Relaxed structures: BaGe

In BaGe, every Ge atom was replaced by Si or Pb. Each began in the structure of BaGe, and the atoms and the lattice relaxed within its symmetry.

BaSi (Cmcm), relaxed in PBEsol (VASP):
{"group": "Cmcm", "cell": {"a": 4.965, "b": 11.983, "c": 4.091}, "sites": [["Ba", "4c", 0, 0.1417, 0.75], ["Si", "4c", 0, 0.4424, 0.75]]}

BaPb (Cmcm), relaxed in PBEsol (VASP):
{"group": "Cmcm", "cell": {"a": 5.305, "b": 12.682, "c": 4.785}, "sites": [["Ba", "4c", 0, 0.134, 0.75], ["Pb", "4c", 0, 0.4219, 0.75]]}

BaSi (Cmcm), held on the lattice of BaGe, relaxed in PBEsol (VASP):
{"group": "Cmcm", "cell": {"a": 5.005, "b": 12.018, "c": 4.248}, "sites": [["Ba", "4c", 0, 0.1391, 0.75], ["Si", "4c", 0, 0.4428, 0.75]]}
